Relaxed structures: ScTlGeCl6

Films of ScTlGeCl6 with (11-20) faces were cut to different thicknesses. Each has the bulk's composition, and bare surfaces. Indices refer to the conventional cell of the ordered crystal (P312). The in-plane lattice was held at the bulk's, and all atoms relaxed.

ScTlGeCl6 (P312), relaxed in HSE06:
{"group": "P312", "cell": {"a": 6.775, "c": 7.074}, "sites": [["Cl", "6l", 0.0191, 0.3805, 0.2961], ["Ge", "1f", "2/3", "1/3", 0.5], ["Sc", "1d", "1/3", "2/3", 0.5], ["Tl", "1a", 0, 0, 0]]}

ScTlGeCl6 (P312), relaxed in PBEsol:
{"group": "P312", "cell": {"a": 6.682, "c": 6.798}, "sites": [["Cl", "6l", 0.0173, 0.379, 0.2887], ["Ge", "1f", "2/3", "1/3", 0.5], ["Sc", "1d", "1/3", "2/3", 0.5], ["Tl", "1a", 0, 0, 0]]}

The (11-20) surface of ScTlGeCl6 (P312), 6.7 Å film, relaxed in HSE06:
18
Lattice="7.0765 0 0 0 11.7354 0 0 0 18.9883" pbc="T T F"
Cl 1.69 3.29 6.585
Cl 1.727 8.097 7.245
Cl 1.595 11.568 7.373
Ge 3.268 9.737 7.553
Cl 4.882 0.857 7.779
Sc 2.791 1.93 8.122
Tl 0.576 5.543 8.745
Cl 5.355 7.771 8.734
Cl 4.036 4.017 9.026
Cl 3.04 9.884 9.962
Tl 6.5 11.41 10.243
Cl 1.722 1.904 10.254
Sc 4.285 7.797 10.867
Cl 2.195 6.724 11.209
Ge 3.809 3.87 11.435
Cl 5.481 5.7 11.615
Cl 5.349 2.229 11.743
Cl 5.386 9.158 12.403

The (11-20) surface of ScTlGeCl6 (P312), 6.7 Å film, relaxed in PBEsol:
18
Lattice="6.7982 0 0 0 11.5738 0 0 0 18.9883" pbc="T T F"
Cl 1.444 3.212 6.582
Cl 1.791 7.876 7.381
Cl 1.424 11.366 7.5
Ge 3.232 9.621 7.688
Cl 4.672 0.836 7.787
Sc 2.584 1.91 8.121
Cl 5.261 7.802 8.73
Tl 0.584 5.43 8.794
Cl 3.821 4.029 8.905
Cl 2.978 9.815 10.083
Tl 6.214 11.217 10.194
Cl 1.537 2.015 10.259
Sc 4.214 7.697 10.868
Cl 2.127 6.623 11.202
Ge 3.566 3.834 11.3
Cl 5.374 5.579 11.489
Cl 5.007 2.089 11.607
Cl 5.354 8.999 12.406

The (11-20) surface of ScTlGeCl6 (P312), 6.7 Å film, relaxed in r2SCAN:
18
Lattice="6.9122 0 0 0 11.6797 0 0 0 18.9883" pbc="T T F"
Cl 1.559 3.264 6.527
Cl 1.79 7.982 7.412
Cl 1.54 11.472 7.364
Ge 3.263 9.682 7.594
Cl 4.816 0.953 7.753
Sc 2.679 1.942 8.076
Cl 5.372 7.783 8.81
Tl 0.536 5.379 8.9
Cl 3.836 4.102 8.989
Cl 3.076 9.942 10
Tl 6.376 11.219 10.088
Cl 1.54 1.943 10.179
Sc 4.233 7.782 10.912
Cl 2.096 6.793 11.235
Ge 3.649 3.842 11.394
Cl 5.122 2.142 11.576
Cl 5.372 5.632 11.624
Cl 5.353 9.104 12.461

The (11-20) surface of ScTlGeCl6 (P312), 10.0 Å film, relaxed in HSE06:
27
Lattice="7.0765 0 0 0 11.7354 0 0 0 22.3291" pbc="T T F"
Cl 2.459 3.331 6.281
Cl 1.762 8.208 6.746
Cl 1.933 11.728 7.172
Tl 0.454 5.508 7.585
Ge 3.272 9.672 7.701
Sc 3.286 1.936 8.005
Cl 5.087 0.425 8.425
Cl 4.76 3.799 8.835
Cl 4.991 7.865 9.222
Cl 1.824 2.285 9.893
Cl 2.194 9.591 9.925
Cl 2.078 5.978 10.259
Ge 3.538 4.093 11.165
Sc 3.538 7.831 11.165
Tl 0 11.718 11.165
Cl 4.998 5.978 12.07
Cl 5.252 2.285 12.437
Cl 4.883 9.591 12.404
Cl 2.086 7.865 13.107
Cl 2.316 3.799 13.495
Cl 1.989 0.425 13.904
Sc 3.791 1.936 14.324
Ge 3.804 9.672 14.628
Tl 6.622 5.508 14.744
Cl 5.144 11.728 15.157
Cl 5.314 8.208 15.583
Cl 4.618 3.331 16.048

The (11-20) surface of ScTlGeCl6 (P312), 10.0 Å film, relaxed in PBEsol:
27
Lattice="6.7982 0 0 0 11.5738 0 0 0 22.3291" pbc="T T F"
Cl 2.389 3.332 6.348
Cl 1.797 7.992 6.817
Cl 1.837 0.013 7.202
Tl 0.497 5.415 7.632
Ge 3.242 9.533 7.796
Sc 3.155 1.901 8.061
Cl 4.905 0.352 8.59
Cl 4.656 3.726 8.896
Cl 4.825 7.779 9.198
Cl 1.689 2.311 9.916
Cl 2.072 9.49 9.955
Cl 1.926 5.924 10.289
Tl 0 0.015 11.165
Ge 3.399 4.024 11.165
Sc 3.399 7.736 11.165
Cl 4.872 5.924 12.04
Cl 5.109 2.311 12.413
Cl 4.727 9.49 12.374
Cl 1.973 7.779 13.131
Cl 2.142 3.726 13.433
Cl 1.894 0.352 13.739
Sc 3.643 1.901 14.268
Ge 3.556 9.533 14.533
Tl 6.301 5.415 14.698
Cl 4.961 0.013 15.127
Cl 5.001 7.992 15.512
Cl 4.41 3.332 15.981

The (11-20) surface of ScTlGeCl6 (P312), 10.0 Å film, relaxed in r2SCAN:
27
Lattice="6.9122 0 0 0 11.6797 0 0 0 22.3291" pbc="T T F"
Cl 2.371 3.324 6.294
Cl 1.676 8.143 6.789
Cl 1.848 11.658 7.169
Tl 0.357 5.463 7.645
Ge 3.196 9.618 7.686
Sc 3.169 1.933 8.033
Cl 4.949 0.413 8.566
Cl 4.67 3.802 8.842
Cl 4.95 7.809 9.243
Cl 1.665 2.326 9.872
Cl 2.143 9.563 9.912
Cl 2.002 5.941 10.246
Ge 3.456 4.084 11.165
Sc 3.456 7.799 11.165
Tl 0 11.646 11.165
Cl 4.91 5.941 12.083
Cl 4.769 9.563 12.418
Cl 5.247 2.326 12.458
Cl 1.963 7.809 13.086
Cl 2.242 3.802 13.487
Cl 1.963 0.413 13.763
Sc 3.743 1.933 14.296
Ge 3.716 9.618 14.643
Tl 6.555 5.463 14.684
Cl 5.064 11.658 15.16
Cl 5.237 8.143 15.54
Cl 4.541 3.324 16.035

The (11-20) surface of ScTlGeCl6 (P312), 13.4 Å film, relaxed in HSE06:
36
Lattice="7.0765 0 0 0 11.7354 0 0 0 25.67" pbc="T T F"
Cl 2.952 3.482 6.418
Cl 1.485 8.404 6.686
Cl 2.03 0.073 7.065
Ge 3.226 9.691 7.461
Tl 0.36 5.732 7.747
Cl 5.273 0.364 8.091
Sc 3.449 1.91 8.052
Cl 5.038 7.572 8.876
Cl 4.952 3.51 9.371
Cl 2.467 9.682 9.778
Cl 1.901 2.144 9.878
Cl 2.062 6.109 10.224
Tl 6.768 0.107 10.846
Sc 3.767 7.771 10.908
Ge 3.512 3.938 11.373
Cl 5.275 9.357 12.009
Cl 4.954 5.884 12.091
Cl 4.85 2.286 12.713
Cl 2.226 8.154 12.957
Cl 2.122 0.017 13.579
Cl 1.802 3.49 13.661
Ge 3.564 9.806 14.297
Sc 3.309 1.903 14.762
Tl 0.309 5.974 14.824
Cl 5.014 0.242 15.446
Cl 5.176 8.011 15.792
Cl 4.609 3.814 15.892
Cl 2.125 9.377 16.299
Cl 2.038 1.705 16.794
Cl 1.803 6.232 17.579
Sc 3.628 7.777 17.618
Tl 6.716 11.6 17.923
Ge 3.85 3.823 18.209
Cl 5.047 5.94 18.605
Cl 5.591 2.537 18.983
Cl 4.125 9.349 19.252

The (11-20) surface of ScTlGeCl6 (P312), 13.4 Å film, relaxed in PBEsol:
36
Lattice="6.7982 0 0 0 11.5738 0 0 0 25.67" pbc="T T F"
Cl 2.679 3.505 6.591
Cl 1.577 8.156 6.799
Cl 1.935 0.09 7.193
Ge 3.212 9.554 7.669
Tl 0.436 5.569 7.776
Sc 3.342 1.893 8.143
Cl 5.127 0.302 8.229
Cl 4.865 7.575 8.982
Cl 4.901 3.499 9.313
Cl 2.28 9.556 9.914
Cl 1.911 2.116 10.05
Cl 1.992 5.932 10.294
Tl 6.543 0.099 10.948
Sc 3.593 7.677 11.017
Ge 3.453 3.898 11.366
Cl 4.871 5.88 12.158
Cl 5.012 9.318 12.167
Cl 4.797 2.185 12.688
Cl 2.002 7.972 12.982
Cl 1.927 0.093 13.512
Cl 1.786 3.531 13.503
Ge 3.345 9.685 14.304
Sc 3.205 1.89 14.653
Tl 0.255 5.886 14.722
Cl 4.807 0.145 15.376
Cl 4.887 7.903 15.62
Cl 4.518 3.769 15.756
Cl 1.897 9.286 16.357
Cl 1.933 1.788 16.688
Cl 1.671 6.088 17.441
Sc 3.456 7.68 17.527
Tl 6.362 11.356 17.894
Ge 3.586 3.767 18.001
Cl 4.863 5.877 18.477
Cl 5.222 2.369 18.871
Cl 4.119 9.291 19.079

The (11-20) surface of ScTlGeCl6 (P312), 13.4 Å film, relaxed in r2SCAN:
36
Lattice="6.9122 0 0 0 11.6797 0 0 0 25.67" pbc="T T F"
Cl 2.893 3.507 6.461
Cl 1.323 8.361 6.884
Cl 1.954 0.082 7.101
Ge 3.117 9.635 7.513
Tl 0.349 5.562 7.805
Cl 5.214 0.349 8.107
Sc 3.4 1.908 8.077
Cl 4.991 7.514 8.939
Cl 4.924 3.505 9.385
Cl 1.837 2.173 9.889
Cl 2.476 9.722 9.866
Cl 1.983 6.112 10.253
Tl 6.638 0.096 10.882
Sc 3.716 7.74 10.955
Ge 3.454 3.927 11.381
Cl 5.236 9.29 12.102
Cl 4.887 5.854 12.165
Cl 4.774 2.261 12.682
Cl 2.138 8.101 12.988
Cl 2.025 0.014 13.505
Cl 1.676 3.45 13.568
Ge 3.458 9.766 14.289
Sc 3.196 1.9 14.715
Tl 0.274 5.936 14.788
Cl 4.93 0.272 15.417
Cl 4.436 3.882 15.804
Cl 5.075 8.013 15.781
Cl 1.988 9.345 16.285
Cl 1.921 1.674 16.731
Cl 1.698 6.189 17.563
Sc 3.512 7.748 17.593
Tl 6.564 11.402 17.865
Ge 3.795 3.795 18.157
Cl 4.958 5.922 18.569
Cl 5.589 2.521 18.786
Cl 4.019 9.347 19.209
